Relaxed structures: MgIr2Ga2

In MgIr2Ga2, every Mg atom was replaced by Ca or Cd. Each began in the structure of MgIr2Ga2, and the atoms and the lattice relaxed within its symmetry.

MgIr2Ga2 (P4/mbm), unstable to distortion according to a learned potential, relaxed in rMS-RPBEl (VASP):
{"group": "P4/mbm", "cell": {"a": 7.256, "c": 2.87}, "sites": [["Ga", "4g", 0.1358, 0.3642, 0], ["Ir", "4h", 0.1612, 0.6612, 0.5], ["Mg", "2a", 0, 0, 0]]}

CaIr2Ga2 (P4/mbm), relaxed in PBEsol (GPAW):
{"group": "P4/mbm", "cell": {"a": 7.464, "c": 2.877}, "sites": [["Ca", "2a", 0, 0, 0], ["Ga", "4g", 0.1307, 0.3693, 0], ["Ir", "4h", 0.1646, 0.6646, 0.5]]}

CaIr2Ga2 (P4/mbm), relaxed in rMS-RPBEl (VASP):
{"group": "P4/mbm", "cell": {"a": 7.515, "c": 2.883}, "sites": [["Ca", "2a", 0, 0, 0], ["Ga", "4g", 0.1294, 0.3706, 0], ["Ir", "4h", 0.1649, 0.6649, 0.5]]}

CdIr2Ga2 (P4/mbm), relaxed in PBEsol (GPAW):
{"group": "P4/mbm", "cell": {"a": 7.315, "c": 2.859}, "sites": [["Cd", "2a", 0, 0, 0], ["Ga", "4g", 0.1378, 0.3622, 0], ["Ir", "4h", 0.1579, 0.6579, 0.5]]}

CdIr2Ga2 (P4/mbm), relaxed in rMS-RPBEl (VASP):
{"group": "P4/mbm", "cell": {"a": 7.341, "c": 2.86}, "sites": [["Cd", "2a", 0, 0, 0], ["Ga", "4g", 0.1373, 0.3627, 0], ["Ir", "4h", 0.158, 0.658, 0.5]]}

CdIr2Ga2 (P4/mbm), held on the lattice of MgIr2Ga2, relaxed in r2SCAN (VASP):
{"group": "P4/mbm", "cell": {"a": 7.235, "c": 2.881}, "sites": [["Cd", "2a", 0, 0, 0], ["Ga", "4g", 0.1368, 0.3632, 0], ["Ir", "4h", 0.1586, 0.6586, 0.5]]}

CdIr2Ga2 (P4/mbm), held on the lattice of MgIr2Ga2, relaxed in PBEsol (GPAW):
{"group": "P4/mbm", "cell": {"a": 7.249, "c": 2.869}, "sites": [["Cd", "2a", 0, 0, 0], ["Ga", "4g", 0.1379, 0.3621, 0], ["Ir", "4h", 0.1579, 0.6579, 0.5]]}

CdIr2Ga2 (P4/mbm), held on the lattice of MgIr2Ga2, relaxed in rMS-RPBEl (VASP):
{"group": "P4/mbm", "cell": {"a": 7.256, "c": 2.87}, "sites": [["Cd", "2a", 0, 0, 0], ["Ga", "4g", 0.1365, 0.3635, 0], ["Ir", "4h", 0.1588, 0.6588, 0.5]]}
